NaY2ScS4 (C2/m)

The starting structure is that of YScS2 (R-3m), with half of the Sc replaced by Na in one ordered arrangement.

How was it computed?
The DFT code relaxed the cell in PBE, with the DFT code's soft PAW datasets, plane waves to 420 eV, Gaussian smearing of 0.1 eV. A copy was also relaxed with the machine-learned potential PET-OMat-S.

Computing times, on virtual CPUs of a shared Intel Xeon (Granite Rapids) server
Method | k-points | One run
PBE | 10×10×6 | 70 s on 4 CPUs
r2SCAN | 10×10×6 | 2.7 min on 1 CPU
PET-OMat-S | n/a | under 1 s on 1 CPU
One run is the wall time to compute the 8-atom cell from scratch, at fixed geometry with those k-points, plus any analysis of its bands, orbitals and charges, which differs between methods.

The density of states is a broadened average over interpolated bands, and can be 20% or more from the value at the Fermi level itself. The formation energy's elemental references include the S8 molecule.

Where are the atoms?
The crystal is monoclinic (C2/m). Its primitive cell in POSCAR format:
NaY2ScS4
1.0
6.3821 -1.936 -0.0398
6.3821 1.936 -0.0398
-1.2004 0 6.656
Na S Sc Y
1 4 1 2
Direct
0 0 0
0.3739 0.3739 0.1386
0.119 0.119 0.3836
0.881 0.881 0.6164
0.6261 0.6261 0.8614
0.5 0.5 0.5
0.7441 0.7441 0.2509
0.2559 0.2559 0.7491

What is known of its stability?
At 0 K, PET-OMat-S finds no imaginary vibration in a supercell of 64 atoms.

What does the calculation predict?
Formation energy (eV/atom): PBE gives −1.897, PET-OMat-S gives −1.885
Volume per atom (Å³): PBE gives 20.54, PET-OMat-S gives 20.55
Bulk modulus (GPa): PET-OMat-S gives 73
Density of states at E_F (states/eV per atom): PBE gives 0.35

It has no band gap in PBE, and the states at the Fermi level are mainly Y d and Sc d.